Relaxed structures: NbMoB4

One point defect at a time was put into NbMoB4: B vacancy (site 1 of 2); Nb vacancy; Nb-on-Mo antisite. The perfect cell has 24 atoms. Its lattice was held, and the atoms relaxed.

A neutral B vacancy (site 1 of 2) in NbMoB4 (Pmmm), 24-atom cell, relaxed in PBEsol (VASP):
{"group": "Fmm2", "cell": {"a": 6.575, "b": 12.218, "c": 10.592}, "sites": [["B", "4a", 0, 0, 0.0367], ["B", "4a", 0, 0, 0.5412], ["B", "4a", 0, 0, 0.7101], ["B", "8c", 0, 0.1234, 0.2916], ["B", "8c", 0, 0.1243, 0.4571], ["B", "8c", 0, 0.1245, 0.7929], ["B", "8c", 0, 0.1253, 0.9576], ["B", "8c", 0, 0.2489, 0.5423], ["B", "8c", 0, 0.2489, 0.2102], ["Mo", "8b", 0.25, 0.25, 0.3738], ["Mo", "8d", 0.2389, 0, 0.3726], ["Nb", "16e", 0.2475, 0.1243, 0.1265]]}

A neutral Nb vacancy in NbMoB4 (Pmmm), 24-atom cell, relaxed in PBEsol (VASP):
{"group": "Fmmm", "cell": {"a": 6.575, "b": 10.592, "c": 12.218}, "sites": [["B", "16k", 0.25, 0.1665, 0.25], ["B", "16o", 0.2398, 0.166, 0], ["B", "32p", 0.2398, 0.0829, 0.1228], ["Mo", "16m", 0, 0.248, 0.1271], ["Nb", "4b", 0, 0, 0.5], ["Nb", "8i", 0, 0, 0.2517]]}

A neutral Nb-on-Mo antisite in NbMoB4 (Pmmm), 24-atom cell, relaxed in PBEsol (VASP):
{"group": "Fmmm", "cell": {"a": 6.575, "b": 10.592, "c": 12.218}, "sites": [["B", "16k", 0.25, 0.1656, 0.25], ["B", "16o", 0.2495, 0.1661, 0], ["B", "32p", 0.2492, 0.0825, 0.1254], ["Mo", "4a", 0, 0, 0], ["Mo", "8i", 0, 0, 0.2506], ["Nb", "4b", 0, 0, 0.5], ["Nb", "16m", 0, 0.2497, 0.3746]]}
